Relaxed structures from a DFT study of interstitial Ni in HfO2 (P42/nmc)

They can include metastable forms and reference structures, such as a clean host or a free molecule. Learned potentials proposed many of the starting structures, and made any amorphous part.

A periodic cell (Hf20NiO40, charge +1, net moment 1 μB), relaxed in HSE06:
61
Lattice="3.5764 7.1528 -5.2019 3.5764 7.1528 5.2019 7.1528 -3.5764 -5.2019" pbc="T T T"
O 9.882 2.728 -8.073
O 8.078 4.459 -7.557
Hf 9.923 4.494 -6.563
Hf 6.294 4.475 -6.497
O 6.056 6.261 -5.564
O 6.208 2.658 -5.475
O 9.795 2.745 -5.488
O 13.415 9.772 -5.492
O 9.779 6.264 -5.436
O 8.037 0.961 -5.023
O 4.428 4.382 -5.025
O 7.954 4.5 -4.958
O 11.547 8.078 -4.99
O 7.835 8.036 -4.761
Hf 7.994 -0.785 -3.974
Hf 8.089 2.719 -3.951
Hf 4.428 6.138 -4.034
Hf 8.144 9.963 -3.967
Hf 4.524 2.678 -3.859
Hf 11.68 6.305 -3.935
Hf 11.684 9.824 -3.899
Hf 8.18 6.189 -3.833
Ni 6.203 8.055 -3.521
O 6.249 6.115 -2.987
O 6.303 9.984 -3.013
O 2.692 2.619 -2.914
O 9.838 2.636 -2.884
O 6.323 2.716 -2.868
O 9.863 9.793 -2.886
O 6.271 -0.904 -2.834
O 9.934 6.249 -2.825
O 8.047 0.877 -2.411
O 4.458 4.422 -2.403
O 8.113 4.5 -2.352
O 11.687 8.07 -2.417
O 8.116 11.631 -2.416
O 4.604 8.108 -2.284
O 4.533 0.941 -2.226
O 8.062 7.916 -2.161
Hf 2.711 0.902 -1.354
Hf 6.278 4.452 -1.391
Hf 9.916 8.072 -1.353
Hf 6.304 11.608 -1.406
Hf 6.348 0.885 -1.317
Hf 2.708 4.508 -1.3
Hf 9.89 4.484 -1.247
Hf 6.318 8.012 -1.032
O 2.557 2.697 -0.361
O 6.143 2.69 -0.295
O 6.166 9.88 -0.301
O 6.247 6.165 -0.244
O 9.804 6.326 -0.237
O 8.077 4.426 0.234
O 4.387 4.518 0.189
O 0.714 0.91 0.323
O 4.484 8.046 0.295
O 7.902 8.033 0.423
Hf 8.076 6.18 1.309
Hf 4.496 6.273 1.34
O 6.313 6.274 2.317
O 4.475 7.966 2.88

A periodic cell (Hf20NiO40), relaxed in HSE06:
61
Lattice="3.5764 7.1528 -5.2019 3.5764 7.1528 5.2019 7.1528 -3.5764 -5.2019" pbc="T T T"
O 9.736 2.721 -8.007
O 8.006 4.513 -7.565
Hf 6.261 4.401 -6.492
Hf 9.8 4.432 -6.508
O 6.385 6.226 -5.664
O 6.232 2.631 -5.458
O 9.873 2.654 -5.435
O 9.81 6.202 -5.426
O 13.375 9.794 -5.42
O 8.064 4.377 -4.964
O 4.477 4.455 -4.975
O 8.055 0.876 -4.919
O 8.121 8.037 -4.884
O 11.574 8.011 -4.915
Ni 6.217 7.72 -4.216
Hf 8.037 -0.92 -3.892
Hf 8.047 2.631 -3.857
Hf 4.484 2.652 -3.931
Hf 8.114 6.128 -3.907
Hf 11.613 6.233 -3.878
Hf 8.023 9.831 -3.9
Hf 11.562 9.82 -3.929
Hf 4.317 6.152 -3.841
O 6.235 6.108 -2.962
O 2.683 2.629 -2.907
O 6.247 2.821 -2.897
O 9.815 9.816 -2.858
O 6.241 10.04 -2.86
O 6.271 -0.92 -2.82
O 9.84 2.659 -2.837
O 9.833 6.295 -2.822
O 4.561 0.951 -2.361
O 8.097 11.691 -2.356
O 7.996 0.975 -2.304
O 4.379 4.488 -2.348
O 8.088 4.482 -2.339
O 4.468 8.028 -2.288
O 11.612 8.021 -2.32
O 7.995 8.08 -2.303
Hf 2.718 0.881 -1.482
Hf 6.227 4.449 -1.36
Hf 9.829 4.439 -1.254
Hf 2.632 4.453 -1.259
Hf 6.237 8.042 -1.25
Hf 9.798 8.01 -1.316
Hf 6.279 11.615 -1.338
Hf 6.271 0.847 -1.229
O 6.237 6.234 -0.35
O 2.669 2.66 -0.307
O 6.288 2.676 -0.278
O 6.253 9.84 -0.278
O 9.822 6.251 -0.235
O 4.489 4.439 0.242
O 0.78 0.857 0.333
O 8.045 4.458 0.252
O 4.476 8.041 0.286
O 8.028 8.021 0.263
Hf 4.459 6.228 1.272
Hf 8.086 6.227 1.288
O 6.274 6.41 2.194
O 4.426 8.064 2.882

A periodic cell (Hf20NiO40, charge -1, net moment 1 μB), relaxed in HSE06:
61
Lattice="3.5764 7.1528 -5.2019 3.5764 7.1528 5.2019 7.1528 -3.5764 -5.2019" pbc="T T T"
O 9.781 2.729 -8.102
O 8.055 4.592 -7.62
Hf 9.817 4.36 -6.563
Hf 6.316 4.353 -6.515
O 6.37 6.2 -5.633
O 6.123 2.614 -5.46
O 9.916 2.634 -5.495
O 9.739 6.118 -5.523
O 13.187 9.82 -5.515
O 8.026 4.237 -5.066
O 4.475 4.534 -5.043
O 8.05 0.84 -4.87
O 8.17 7.989 -4.887
O 11.316 8.027 -4.766
Hf 8.154 5.997 -4.081
Hf 11.61 9.905 -4.03
Hf 8.188 -1.061 -3.919
Hf 4.494 2.763 -3.914
Hf 4.484 6.271 -3.881
Hf 8.092 9.818 -3.875
Hf 8.096 2.557 -3.789
Hf 11.661 6.278 -3.789
Ni 6.618 7.772 -3.516
O 6.307 5.893 -3.067
O 6.383 -0.809 -2.876
O 9.959 2.684 -2.895
O 6.244 2.772 -2.905
O 9.759 6.321 -2.863
O 2.743 2.65 -2.836
O 9.929 9.831 -2.838
O 6.257 10.187 -2.834
O 8.117 4.381 -2.422
O 4.409 4.478 -2.395
O 8.204 11.692 -2.434
O 4.557 0.895 -2.297
O 4.464 8.049 -2.288
O 8.064 1.149 -2.167
O 11.661 7.93 -2.249
O 8.004 8.336 -2.17
Hf 2.755 0.845 -1.387
Hf 6.282 4.46 -1.4
Hf 6.41 11.706 -1.398
Hf 2.712 4.393 -1.261
Hf 9.835 4.508 -1.301
Hf 9.86 8.038 -1.337
Hf 6.307 0.837 -1.204
Hf 6.211 8.195 -1.091
O 6.052 6.27 -0.466
O 2.637 2.603 -0.278
O 6.229 2.715 -0.285
O 9.674 6.32 -0.285
O 6.136 10.029 -0.184
O 0.563 0.828 0.244
O 4.418 4.403 0.206
O 7.927 4.565 0.2
O 4.471 8.097 0.324
O 7.822 8.088 0.373
Hf 4.542 6.202 1.169
Hf 8.175 6.317 1.348
O 6.281 6.467 2.177
O 4.466 8.204 2.938

A periodic cell (Hf20NiO40, charge -2), relaxed in HSE06:
61
Lattice="3.5764 7.1528 -5.2019 3.5764 7.1528 5.2019 7.1528 -3.5764 -5.2019" pbc="T T T"
O 9.782 2.702 -8.085
O 8.075 4.591 -7.616
Hf 6.323 4.364 -6.552
Hf 9.782 4.29 -6.526
O 9.734 6.072 -5.552
O 6.378 6.172 -5.614
O 6.051 2.642 -5.511
O 9.894 2.582 -5.45
O 13.103 9.842 -5.542
O 8.02 4.198 -5.063
O 4.434 4.586 -5.025
O 7.955 0.826 -4.871
O 8.23 7.951 -4.894
O 11.309 7.995 -4.762
Hf 8.18 5.962 -4.078
Hf 11.596 9.886 -4.048
Hf 8.266 -1.12 -3.891
Hf 4.502 2.793 -3.941
Hf 8.043 9.786 -3.879
Hf 8.13 2.517 -3.765
Hf 4.553 6.332 -3.839
Hf 11.691 6.258 -3.791
Ni 6.654 7.758 -3.543
O 6.372 5.861 -3.049
O 6.397 -0.725 -2.925
O 2.764 2.713 -2.855
O 10.002 2.719 -2.883
O 6.248 2.781 -2.948
O 9.787 6.283 -2.885
O 9.915 9.837 -2.859
O 6.278 10.334 -2.867
O 8.132 4.346 -2.417
O 4.445 4.51 -2.395
O 8.216 11.725 -2.427
O 4.543 0.912 -2.273
O 11.655 7.938 -2.252
O 4.391 8.107 -2.226
O 8.011 8.319 -2.168
O 8.075 1.197 -2.138
Hf 6.307 4.438 -1.386
Hf 6.424 11.734 -1.369
Hf 2.779 0.842 -1.301
Hf 2.735 4.402 -1.319
Hf 9.851 4.512 -1.322
Hf 9.872 8.043 -1.32
Hf 6.313 0.792 -1.223
Hf 6.202 8.179 -1.131
O 6.028 6.273 -0.483
O 9.546 6.318 -0.354
O 2.631 2.652 -0.306
O 6.246 2.678 -0.32
O 6.12 10.017 -0.225
O 4.453 4.385 0.19
O 7.847 4.567 0.238
O 0.448 0.834 0.277
O 4.468 8.068 0.368
O 7.789 8.107 0.392
Hf 4.584 6.164 1.176
Hf 8.188 6.338 1.341
O 6.298 6.448 2.206
O 4.518 8.247 2.996

A periodic cell (Hf20NiO40, charge +4), relaxed in HSE06:
61
Lattice="3.5764 7.1528 -5.2019 3.5764 7.1528 5.2019 7.1528 -3.5764 -5.2019" pbc="T T T"
O 9.961 2.772 -8.023
O 8.062 4.451 -7.605
Hf 6.245 4.359 -6.543
Hf 9.893 4.506 -6.514
O 6.266 6.085 -5.46
O 6.198 2.647 -5.411
O 9.91 2.691 -5.434
O 9.798 6.293 -5.415
O 13.563 9.909 -5.43
O 7.984 0.93 -5.086
O 8.12 4.364 -5.075
O 4.42 4.364 -5.044
O 11.659 8.133 -5.021
O 4.832 8.036 -4.71
O 7.74 8.031 -4.749
Hf 7.816 -0.791 -3.98
Hf 8.041 2.634 -3.962
Hf 4.498 6.069 -4.018
Hf 8.096 6.082 -4.032
Hf 4.536 2.62 -3.857
Hf 11.637 6.349 -3.864
Hf 11.74 9.838 -3.86
Hf 8.27 9.91 -3.931
Ni 6.269 8.192 -3.425
O 2.716 2.681 -2.892
O 6.287 6.448 -2.927
O 6.19 -0.927 -2.807
O 6.321 2.598 -2.809
O 9.764 2.679 -2.804
O 9.741 6.424 -2.831
O 9.942 9.784 -2.801
O 4.58 4.503 -2.469
O 7.963 4.54 -2.475
O 8.1 0.763 -2.439
O 11.689 8.076 -2.421
O 8.018 11.545 -2.43
O 4.487 0.858 -2.255
O 4.68 8.37 -2.195
O 7.776 8.447 -2.208
Hf 6.353 0.853 -1.384
Hf 9.708 4.483 -1.403
Hf 2.776 4.596 -1.392
Hf 2.661 0.729 -1.335
Hf 9.867 8.044 -1.336
Hf 6.267 11.691 -1.252
Hf 6.258 4.364 -1.244
Hf 6.234 8.003 -0.855
O 2.634 2.701 -0.687
O 6.16 2.597 -0.237
O 9.861 6.195 -0.247
O 6.163 9.893 -0.226
O 6.243 6.124 -0.144
O 4.451 4.456 0.144
O 8.028 4.387 0.168
O 4.468 8.039 0.391
O 8.01 7.968 0.356
Hf 4.386 6.188 1.323
Hf 7.968 6.142 1.359
O 2.675 2.815 1.581
O 6.195 6.25 2.388
O 4.393 8.102 2.963

A periodic cell (Hf20NiO40, charge +4), relaxed in DD-RSH-CAM:
61
Lattice="3.5764 7.1528 -5.2019 3.5764 7.1528 5.2019 7.1528 -3.5764 -5.2019" pbc="T T T"
O 9.875 2.77 -8.075
O 8.033 4.445 -7.66
Hf 6.232 4.433 -6.57
Hf 9.861 4.462 -6.554
O 6.311 6.155 -5.579
O 6.188 2.679 -5.476
O 9.91 2.682 -5.478
O 9.766 6.319 -5.476
O 13.612 9.92 -5.484
O 7.961 0.989 -5.151
O 8.135 4.373 -5.151
O 4.455 4.395 -5.074
O 11.637 8.162 -5.084
O 4.944 8.037 -4.546
O 7.576 8.055 -4.546
Hf 7.984 -0.696 -4.069
Hf 8.113 6.059 -4.069
Hf 8.051 2.68 -3.999
Hf 4.42 6.071 -4
Hf 8.105 10.019 -3.998
Hf 4.538 2.689 -3.853
Hf 11.637 6.407 -3.87
Hf 11.626 9.833 -3.866
Ni 6.26 8.048 -3.28
O 6.284 6.255 -3.09
O 6.238 9.842 -3.095
O 6.333 -1.012 -2.868
O 2.704 2.635 -2.899
O 9.761 6.383 -2.869
O 9.801 9.746 -2.871
O 6.327 2.643 -2.847
O 9.775 2.721 -2.848
O 8.125 0.845 -2.534
O 4.512 4.477 -2.475
O 7.975 4.518 -2.534
O 11.643 8.072 -2.457
O 8.013 11.615 -2.475
O 4.531 0.876 -2.162
O 4.825 7.987 -2.116
O 7.696 8.115 -2.116
Hf 6.399 0.871 -1.433
Hf 2.715 4.503 -1.37
Hf 9.7 4.49 -1.432
Hf 9.814 8.052 -1.352
Hf 2.684 0.893 -1.308
Hf 6.24 4.389 -1.294
Hf 6.284 11.7 -1.294
Hf 6.26 8.046 -0.668
O 2.631 2.782 -0.38
O 6.065 2.595 -0.28
O 9.908 6.195 -0.273
O 6.336 6.123 -0.18
O 6.181 9.967 -0.182
O 8.038 4.353 0.117
O 4.488 4.54 0.128
O 8.078 7.997 0.433
O 4.441 8.093 0.433
Hf 8.037 6.106 1.33
Hf 4.41 6.245 1.344
O 6.242 6.312 2.305
O 4.415 8.077 3.039

A periodic cell (Hf20NiO40, charge +3, net moment 1 μB), relaxed in DD-RSH-CAM:
61
Lattice="3.5764 7.1528 -5.2019 3.5764 7.1528 5.2019 7.1528 -3.5764 -5.2019" pbc="T T T"
O 9.874 2.745 -8.092
O 8.052 4.439 -7.635
Hf 6.237 4.434 -6.564
Hf 9.893 4.461 -6.567
O 6.238 6.164 -5.564
O 6.202 2.668 -5.475
O 9.893 2.7 -5.481
O 9.786 6.293 -5.481
O 13.558 9.873 -5.504
O 8.002 0.974 -5.124
O 4.449 4.385 -5.069
O 8.097 4.399 -5.114
O 11.616 8.14 -5.064
O 4.781 8.054 -4.671
O 7.667 8.039 -4.619
Hf 7.966 -0.723 -4.061
Hf 8.053 2.682 -4.005
Hf 4.416 6.093 -4.041
Hf 8.137 6.088 -4.035
Hf 8.107 10.003 -4.02
Hf 11.653 6.393 -3.879
Hf 11.636 9.832 -3.876
Hf 4.526 2.697 -3.836
Ni 6.248 8.044 -3.302
O 6.275 6.245 -3.083
O 6.245 9.842 -3.084
O 6.308 -0.979 -2.874
O 2.696 2.665 -2.881
O 6.328 2.657 -2.855
O 9.778 2.707 -2.86
O 9.805 6.339 -2.878
O 9.815 9.782 -2.892
O 8.101 0.84 -2.506
O 4.515 4.48 -2.46
O 8.006 4.527 -2.488
O 8.011 11.608 -2.462
O 11.636 8.079 -2.447
O 4.521 0.893 -2.159
O 4.741 8.003 -2.109
O 7.83 8.085 -2.082
Hf 6.382 0.878 -1.409
Hf 2.713 4.507 -1.366
Hf 9.731 4.486 -1.398
Hf 9.798 8.063 -1.372
Hf 2.676 0.894 -1.283
Hf 6.254 4.419 -1.313
Hf 6.268 11.667 -1.323
Hf 6.284 8.045 -0.731
O 2.676 2.777 -0.364
O 6.094 2.631 -0.299
O 9.874 6.234 -0.282
O 6.334 6.141 -0.183
O 6.182 9.948 -0.19
O 8.053 4.373 0.149
O 4.484 4.551 0.136
O 4.49 8.082 0.443
O 8.02 8.012 0.486
Hf 8.031 6.116 1.335
Hf 4.427 6.254 1.359
O 6.252 6.267 2.325
O 4.424 8.039 3.002

A periodic cell (Hf20NiO40, charge +2, net moment 2 μB), relaxed in DD-RSH-CAM:
61
Lattice="3.5764 7.1528 -5.2019 3.5764 7.1528 5.2019 7.1528 -3.5764 -5.2019" pbc="T T T"
O 9.862 2.738 -8.094
O 8.046 4.449 -7.614
Hf 9.898 4.474 -6.566
Hf 6.268 4.434 -6.524
O 6.212 2.656 -5.491
O 9.854 2.715 -5.484
O 6.225 6.185 -5.547
O 9.784 6.282 -5.475
O 13.533 9.838 -5.502
O 8.01 0.963 -5.071
O 4.45 4.375 -5.053
O 8.062 4.419 -5.059
O 11.594 8.119 -5.026
O 7.779 8.043 -4.722
O 4.722 8.054 -4.717
Hf 7.987 -0.731 -4.002
Hf 8.061 2.687 -3.971
Hf 4.421 6.084 -4.021
Hf 8.124 6.109 -3.982
Hf 8.107 10.009 -4.018
Hf 11.644 6.374 -3.883
Hf 11.636 9.834 -3.889
Hf 4.503 2.674 -3.844
Ni 6.257 8.044 -3.415
O 6.258 6.086 -3.023
O 6.269 9.996 -3.023
O 6.293 -0.968 -2.87
O 2.673 2.605 -2.889
O 9.806 2.644 -2.874
O 6.305 2.722 -2.877
O 9.821 6.329 -2.871
O 9.819 9.766 -2.9
O 8.036 0.883 -2.449
O 4.441 4.441 -2.439
O 8.079 4.483 -2.438
O 11.638 8.064 -2.419
O 8.091 11.645 -2.441
O 4.53 0.93 -2.218
O 7.856 8.028 -2.15
O 4.671 8.03 -2.145
Hf 6.246 4.467 -1.392
Hf 9.793 8.049 -1.367
Hf 6.288 11.625 -1.389
Hf 2.686 0.896 -1.31
Hf 6.34 0.902 -1.346
Hf 2.686 4.518 -1.328
Hf 9.775 4.463 -1.335
Hf 6.264 8.042 -0.832
O 6.125 2.68 -0.309
O 2.674 2.761 -0.347
O 9.885 6.239 -0.273
O 6.306 6.161 -0.195
O 6.186 9.925 -0.211
O 4.462 4.563 0.149
O 8.069 4.402 0.181
O 8.021 8.012 0.416
O 4.484 8.077 0.41
Hf 8.05 6.144 1.325
Hf 4.466 6.264 1.364
O 6.287 6.326 2.324
O 4.425 8.005 2.98

A periodic cell (Hf20NiO40, charge +1, net moment 1 μB), relaxed in DD-RSH-CAM:
61
Lattice="3.5764 7.1528 -5.2019 3.5764 7.1528 5.2019 7.1528 -3.5764 -5.2019" pbc="T T T"
O 9.879 2.725 -8.078
O 8.076 4.46 -7.554
Hf 9.919 4.493 -6.562
Hf 6.295 4.475 -6.496
O 6.063 6.262 -5.567
O 6.21 2.658 -5.481
O 9.794 2.745 -5.492
O 13.423 9.776 -5.494
O 9.784 6.258 -5.438
O 8.039 0.961 -5.012
O 4.43 4.38 -5.024
O 7.951 4.496 -4.952
O 11.541 8.081 -4.98
O 7.861 8.035 -4.773
Hf 7.991 -0.777 -3.968
Hf 4.424 6.129 -4.031
Hf 8.142 9.961 -3.968
Hf 4.524 2.677 -3.858
Hf 8.09 2.719 -3.947
Hf 11.674 6.306 -3.932
Hf 11.678 9.825 -3.894
Hf 8.178 6.185 -3.835
Ni 6.196 8.049 -3.554
O 6.249 6.096 -2.991
O 6.298 9.995 -3.015
O 2.689 2.616 -2.92
O 9.841 2.623 -2.888
O 6.323 2.725 -2.875
O 9.861 9.79 -2.889
O 6.269 -0.903 -2.838
O 9.93 6.261 -2.828
O 8.04 0.876 -2.4
O 4.452 4.422 -2.402
O 11.686 8.071 -2.407
O 8.12 11.633 -2.413
O 8.117 4.499 -2.348
O 4.601 8.103 -2.266
O 4.532 0.947 -2.234
O 8.053 7.923 -2.165
Hf 2.707 0.902 -1.359
Hf 6.276 4.455 -1.4
Hf 9.91 8.07 -1.354
Hf 6.305 11.607 -1.413
Hf 6.336 0.887 -1.305
Hf 2.706 4.507 -1.299
Hf 9.888 4.482 -1.242
Hf 6.313 8.016 -1.034
O 2.564 2.696 -0.366
O 6.146 2.695 -0.296
O 6.254 6.164 -0.251
O 6.165 9.886 -0.303
O 9.812 6.321 -0.238
O 8.086 4.429 0.241
O 4.386 4.519 0.195
O 0.73 0.91 0.338
O 4.495 8.046 0.307
O 7.908 8.034 0.417
Hf 8.075 6.184 1.31
Hf 4.497 6.271 1.339
O 6.312 6.279 2.314
O 4.468 7.964 2.888

A periodic cell (Hf20NiO40, charge -1, net moment 1 μB), relaxed in DD-RSH-CAM with forces of up to 0.11 eV/Å left:
61
Lattice="3.5764 7.1528 -5.2019 3.5764 7.1528 5.2019 7.1528 -3.5764 -5.2019" pbc="T T T"
O 9.77 2.728 -8.106
O 8.053 4.597 -7.614
Hf 9.818 4.365 -6.566
Hf 6.315 4.366 -6.513
O 6.37 6.216 -5.632
O 6.134 2.62 -5.465
O 9.919 2.636 -5.501
O 9.746 6.119 -5.521
O 13.192 9.825 -5.516
O 8.031 4.247 -5.057
O 4.471 4.535 -5.036
O 8.067 0.844 -4.863
O 8.191 7.986 -4.884
O 11.327 8.027 -4.769
Hf 8.158 6.004 -4.075
Hf 11.603 9.905 -4.032
Hf 8.189 -1.06 -3.919
Hf 4.49 2.762 -3.922
Hf 4.466 6.265 -3.877
Hf 8.082 9.812 -3.868
Hf 8.091 2.564 -3.787
Hf 11.658 6.276 -3.793
Ni 6.602 7.769 -3.508
O 6.302 5.883 -3.08
O 6.383 -0.819 -2.878
O 9.954 2.68 -2.9
O 6.239 2.781 -2.913
O 9.766 6.313 -2.866
O 2.741 2.642 -2.845
O 9.929 9.836 -2.84
O 6.254 10.203 -2.834
O 8.116 4.383 -2.412
O 4.404 4.477 -2.388
O 8.2 11.703 -2.419
O 4.562 0.891 -2.299
O 4.463 8.038 -2.287
O 8.056 1.155 -2.168
O 11.66 7.917 -2.242
O 8.011 8.337 -2.171
Hf 2.751 0.846 -1.408
Hf 6.278 4.459 -1.406
Hf 6.399 11.708 -1.398
Hf 2.709 4.387 -1.253
Hf 9.833 4.51 -1.293
Hf 9.856 8.043 -1.337
Hf 6.305 0.841 -1.196
Hf 6.214 8.185 -1.093
O 6.052 6.26 -0.467
O 2.643 2.591 -0.28
O 6.24 2.717 -0.289
O 9.679 6.321 -0.288
O 6.142 10.022 -0.194
O 0.568 0.826 0.247
O 4.412 4.402 0.214
O 7.933 4.566 0.207
O 4.478 8.094 0.327
O 7.836 8.086 0.368
Hf 4.536 6.201 1.168
Hf 8.176 6.318 1.344
O 6.282 6.467 2.171
O 4.461 8.202 2.937

A periodic cell (Hf20NiO40, charge -2), relaxed in DD-RSH-CAM:
61
Lattice="3.5764 7.1528 -5.2019 3.5764 7.1528 5.2019 7.1528 -3.5764 -5.2019" pbc="T T T"
O 9.775 2.705 -8.092
O 8.072 4.595 -7.614
Hf 6.321 4.372 -6.551
Hf 9.784 4.301 -6.533
O 6.375 6.183 -5.615
O 6.06 2.647 -5.513
O 9.902 2.591 -5.462
O 9.741 6.079 -5.55
O 13.106 9.842 -5.544
O 8.026 4.206 -5.059
O 4.43 4.585 -5.021
O 7.969 0.833 -4.87
O 8.242 7.953 -4.898
O 11.321 7.993 -4.768
Hf 8.179 5.968 -4.077
Hf 11.592 9.886 -4.049
Hf 8.266 -1.116 -3.89
Hf 4.499 2.793 -3.944
Hf 8.034 9.776 -3.874
Hf 8.125 2.529 -3.77
Hf 4.542 6.327 -3.837
Hf 11.685 6.256 -3.79
Ni 6.641 7.743 -3.534
O 6.364 5.846 -3.054
O 6.247 2.788 -2.955
O 6.394 -0.743 -2.922
O 2.761 2.706 -2.859
O 9.993 2.716 -2.888
O 9.79 6.276 -2.888
O 9.914 9.842 -2.866
O 6.278 10.333 -2.861
O 8.13 4.35 -2.407
O 4.439 4.501 -2.387
O 8.21 11.735 -2.414
O 4.551 0.906 -2.276
O 11.656 7.931 -2.25
O 4.401 8.096 -2.226
O 8.016 8.325 -2.165
O 8.07 1.196 -2.146
Hf 6.3 4.436 -1.39
Hf 6.414 11.736 -1.371
Hf 2.784 0.845 -1.317
Hf 2.731 4.401 -1.311
Hf 9.847 4.514 -1.314
Hf 9.871 8.049 -1.322
Hf 6.312 0.797 -1.219
Hf 6.208 8.171 -1.131
O 6.033 6.265 -0.48
O 9.552 6.324 -0.353
O 2.636 2.645 -0.305
O 6.258 2.679 -0.324
O 6.128 10.013 -0.23
O 4.452 4.383 0.202
O 7.858 4.568 0.239
O 0.435 0.837 0.286
O 4.48 8.069 0.373
O 7.796 8.107 0.39
Hf 4.576 6.164 1.176
Hf 8.185 6.338 1.337
O 6.297 6.446 2.2
O 4.513 8.245 3.003

A periodic cell (Hf20NiO40, charge +4), relaxed in DD-RSH-CAM:
61
Lattice="3.5764 7.1528 -5.2019 3.5764 7.1528 5.2019 7.1528 -3.5764 -5.2019" pbc="T T T"
O 9.958 2.761 -8.027
O 8.062 4.45 -7.606
Hf 6.249 4.356 -6.546
Hf 9.894 4.511 -6.514
O 6.261 6.083 -5.473
O 6.207 2.645 -5.415
O 9.916 2.701 -5.44
O 9.79 6.291 -5.418
O 13.563 9.907 -5.431
O 7.986 0.926 -5.076
O 8.117 4.368 -5.066
O 4.424 4.363 -5.045
O 11.658 8.133 -5.017
O 4.847 8.035 -4.703
O 7.737 8.032 -4.749
Hf 7.822 -0.788 -3.974
Hf 8.04 2.636 -3.963
Hf 4.497 6.067 -4.018
Hf 8.099 6.086 -4.031
Hf 4.533 2.623 -3.86
Hf 11.641 6.356 -3.862
Hf 11.73 9.835 -3.854
Hf 8.261 9.914 -3.929
Ni 6.269 8.183 -3.423
O 6.287 6.443 -2.955
O 2.716 2.687 -2.9
O 6.192 -0.936 -2.808
O 6.318 2.603 -2.809
O 9.764 2.676 -2.81
O 9.747 6.422 -2.83
O 9.931 9.782 -2.8
O 4.58 4.506 -2.47
O 7.966 4.542 -2.467
O 8.093 0.767 -2.432
O 11.687 8.079 -2.416
O 8.017 11.55 -2.432
O 4.489 0.853 -2.259
O 4.679 8.361 -2.183
O 7.766 8.436 -2.205
Hf 6.343 0.855 -1.378
Hf 9.714 4.484 -1.399
Hf 2.779 4.611 -1.395
Hf 2.665 0.716 -1.341
Hf 9.87 8.046 -1.334
Hf 6.267 11.692 -1.25
Hf 6.255 4.364 -1.245
Hf 6.23 8.012 -0.842
O 2.638 2.697 -0.723
O 6.161 2.599 -0.23
O 6.246 6.123 -0.156
O 9.865 6.197 -0.243
O 6.166 9.902 -0.216
O 4.446 4.453 0.149
O 8.031 4.384 0.171
O 4.474 8.047 0.398
O 8.007 7.972 0.358
Hf 4.386 6.193 1.319
Hf 7.969 6.14 1.354
O 2.672 2.8 1.594
O 6.197 6.256 2.379
O 4.395 8.091 2.966

A periodic cell (Hf20NiO40, charge +4, net moment 2 μB), relaxed in HSE06:
61
Lattice="3.5764 7.1528 -5.2019 3.5764 7.1528 5.2019 7.1528 -3.5764 -5.2019" pbc="T T T"
O 9.957 2.767 -8.026
O 8.059 4.447 -7.607
Hf 6.249 4.357 -6.541
Hf 9.889 4.509 -6.512
O 6.261 6.088 -5.464
O 6.208 2.644 -5.406
O 9.909 2.699 -5.428
O 9.795 6.296 -5.413
O 13.57 9.91 -5.432
O 7.99 0.921 -5.084
O 8.113 4.369 -5.073
O 4.426 4.362 -5.045
O 11.661 8.132 -5.021
O 7.753 8.036 -4.763
O 4.843 8.043 -4.707
Hf 7.82 -0.792 -3.969
Hf 8.042 2.635 -3.967
Hf 4.498 6.069 -4.012
Hf 8.092 6.088 -4.032
Hf 4.54 2.617 -3.863
Hf 11.627 6.353 -3.869
Hf 11.73 9.836 -3.853
Hf 8.266 9.913 -3.929
Ni 6.273 8.193 -3.423
O 2.713 2.677 -2.909
O 6.286 6.437 -2.928
O 6.187 -0.935 -2.804
O 6.324 2.603 -2.805
O 9.76 2.675 -2.8
O 9.738 6.42 -2.827
O 9.935 9.779 -2.795
O 4.578 4.501 -2.471
O 7.961 4.54 -2.475
O 8.094 0.762 -2.434
O 11.685 8.071 -2.418
O 8.019 11.55 -2.428
O 4.491 0.862 -2.264
O 4.664 8.363 -2.186
O 7.773 8.438 -2.211
Hf 6.346 0.856 -1.38
Hf 9.705 4.483 -1.403
Hf 2.776 4.606 -1.387
Hf 2.666 0.725 -1.34
Hf 9.87 8.043 -1.332
Hf 6.269 11.692 -1.251
Hf 6.254 4.365 -1.245
Hf 6.227 8.005 -0.853
O 2.645 2.699 -0.736
O 6.166 2.6 -0.229
O 6.245 6.126 -0.155
O 9.865 6.191 -0.241
O 6.171 9.893 -0.219
O 4.446 4.455 0.146
O 8.031 4.384 0.165
O 8.024 7.968 0.344
O 4.463 8.047 0.398
Hf 4.385 6.196 1.327
Hf 7.969 6.142 1.35
O 2.675 2.827 1.609
O 6.197 6.253 2.377
O 4.391 8.091 2.967

A periodic cell (Hf20NiO40), relaxed in DD-RSH-CAM:
61
Lattice="3.5764 7.1528 -5.2019 3.5764 7.1528 5.2019 7.1528 -3.5764 -5.2019" pbc="T T T"
O 9.781 2.702 -8.062
O 8.011 4.491 -7.553
Hf 6.261 4.438 -6.475
Hf 9.808 4.43 -6.542
O 6.307 6.268 -5.554
O 6.218 2.637 -5.473
O 9.869 2.678 -5.472
O 13.357 9.764 -5.478
O 9.828 6.174 -5.445
O 8.016 4.408 -4.96
O 4.494 4.46 -4.984
O 8.082 0.902 -4.947
O 8.195 8.029 -4.883
O 11.531 8.008 -4.928
Ni 6.226 8.036 -3.997
Hf 7.98 -0.857 -3.893
Hf 4.473 2.669 -3.923
Hf 8.044 2.657 -3.874
Hf 4.391 6.187 -3.887
Hf 8.086 6.176 -3.917
Hf 11.597 6.239 -3.88
Hf 11.608 9.81 -3.948
Hf 8.093 9.859 -3.9
O 2.675 2.624 -2.916
O 9.845 2.611 -2.878
O 6.25 2.754 -2.892
O 6.249 6.11 -2.937
O 9.858 9.788 -2.863
O 6.247 9.939 -2.919
O 6.235 -0.918 -2.829
O 9.821 6.282 -2.835
O 4.409 4.455 -2.37
O 8.095 11.609 -2.376
O 4.514 0.92 -2.33
O 7.999 0.901 -2.339
O 8.087 4.439 -2.344
O 4.476 8.018 -2.273
O 11.631 8.003 -2.338
O 8.008 8.062 -2.285
Hf 2.685 0.876 -1.438
Hf 6.241 4.451 -1.384
Hf 6.275 11.601 -1.382
Hf 2.659 4.436 -1.272
Hf 9.821 8.035 -1.345
Hf 6.253 0.846 -1.224
Hf 9.826 4.46 -1.229
Hf 6.248 8.044 -1.211
O 2.663 2.631 -0.333
O 6.287 2.705 -0.279
O 6.253 6.204 -0.309
O 6.254 9.864 -0.293
O 9.818 6.294 -0.238
O 4.443 4.447 0.221
O 0.723 0.864 0.335
O 8.097 4.464 0.264
O 4.531 8.031 0.31
O 7.973 8.028 0.297
Hf 4.459 6.224 1.259
Hf 8.044 6.232 1.297
O 6.246 6.325 2.272
O 4.418 8.056 2.894
